Relaxed structures: Ba3PtPd8

Superlattices of Ba3PtPd8 and Ba3PtAu8 were built with (11-20) interfaces. Each has n planes of Pd and then n of Au, and n was varied. Indices refer to the conventional cell of the ordered crystal (R-3m). Each stands free: its atoms and lattice relaxed, so the two kinds of layer share one in-plane lattice. The two pure crystals are given unstrained, in the same structure.

Ba3PtPd4Au4 (C2/m), 1 + 1 superlattice, relaxed in PBEsol:
{"group": "C2/m", "cell": {"a": 9.712, "b": 5.669, "c": 9.58, "beta": 109.22}, "sites": [["Au", "4i", 0.0831, 0.5, 0.2482], ["Au", "4i", 0.1736, 0.5, 0.0022], ["Ba", "2a", 0, 0, 0], ["Ba", "4i", 0.1401, 0, 0.4222], ["Pd", "8j", 0.167, 0.2507, 0.7507], ["Pt", "2d", 0, 0.5, 0.5]]}

Ba3PtPd4Au4 (C2/m), 1 + 1 superlattice, relaxed in HSE06:
{"group": "C2/m", "cell": {"a": 9.798, "b": 5.783, "c": 9.708, "beta": 109.04}, "sites": [["Au", "4i", 0.0826, 0.5, 0.2494], ["Au", "4i", 0.1718, 0.5, 0.0031], ["Ba", "2a", 0, 0, 0], ["Ba", "4i", 0.1399, 0, 0.4204], ["Pd", "8j", 0.1678, 0.251, 0.7514], ["Pt", "2d", 0, 0.5, 0.5]]}

Ba3PtPd4Au4 (P2), 2 + 2 superlattice, relaxed in PBEsol:
{"group": "P2", "cell": {"a": 9.669, "b": 5.614, "c": 9.742, "beta": 109.5}, "sites": [["Au", "2e", 0.0039, 0.0265, 0.6721], ["Au", "2e", 0.2401, 0.7424, 0.3276], ["Au", "2e", 0.2437, 0.746, 0.8334], ["Au", "2e", 0.2488, 0.0047, 0.583], ["Ba", "1a", 0, 0.9874, 0], ["Ba", "1b", 0, 0.5183, 0.5], ["Ba", "2e", 0.4182, 0.0034, 0.1386], ["Ba", "2e", 0.4301, 0.4987, 0.6445], ["Pd", "2e", 0.002, 0.4789, 0.1629], ["Pd", "2e", 0.2472, 0.4968, 0.0819], ["Pd", "2e", 0.2491, 0.2484, 0.3317], ["Pd", "2e", 0.2532, 0.2524, 0.8357], ["Pt", "1c", 0.5, 0.4981, 0], ["Pt", "1d", 0.5, 0.9997, 0.5]]}

Ba3PtPd4Au4 (P2), 2 + 2 superlattice, relaxed in HSE06:
{"group": "P2", "cell": {"a": 9.813, "b": 5.682, "c": 9.886, "beta": 109.38}, "sites": [["Au", "2e", 0.0056, 0.0223, 0.6722], ["Au", "2e", 0.2406, 0.7423, 0.3284], ["Au", "2e", 0.2462, 0.7453, 0.8333], ["Au", "2e", 0.2492, 0.0016, 0.5826], ["Ba", "1a", 0, 0.993, 0], ["Ba", "1b", 0, 0.5148, 0.5], ["Ba", "2e", 0.4146, 0.0061, 0.1371], ["Ba", "2e", 0.4306, 0.4963, 0.6449], ["Pd", "2e", 0.0018, 0.4839, 0.1669], ["Pd", "2e", 0.2474, 0.5004, 0.0822], ["Pd", "2e", 0.2484, 0.2477, 0.3331], ["Pd", "2e", 0.2544, 0.2515, 0.835], ["Pt", "1c", 0.5, 0.501, 0], ["Pt", "1d", 0.5, 0.9961, 0.5]]}

Ba3PtAu8 (R-3m), relaxed in PBEsol:
{"group": "R-3m", "cell": {"a": 5.672, "c": 28.403}, "sites": [["Au", "6c", 0, 0, 0.332], ["Au", "18h", 0.0019, 0.501, 0.0827], ["Ba", "3a", 0, 0, 0], ["Ba", "6c", 0, 0, 0.1441], ["Pt", "3b", 0, 0, 0.5]]}

Ba3PtAu8 (R-3m), relaxed in HSE06:
{"group": "R-3m", "cell": {"a": 5.735, "c": 29.108}, "sites": [["Au", "6c", 0, 0, 0.3316], ["Au", "18h", 0.0029, 0.5014, 0.0827], ["Ba", "3a", 0, 0, 0], ["Ba", "6c", 0, 0, 0.1441], ["Pt", "3b", 0, 0, 0.5]]}
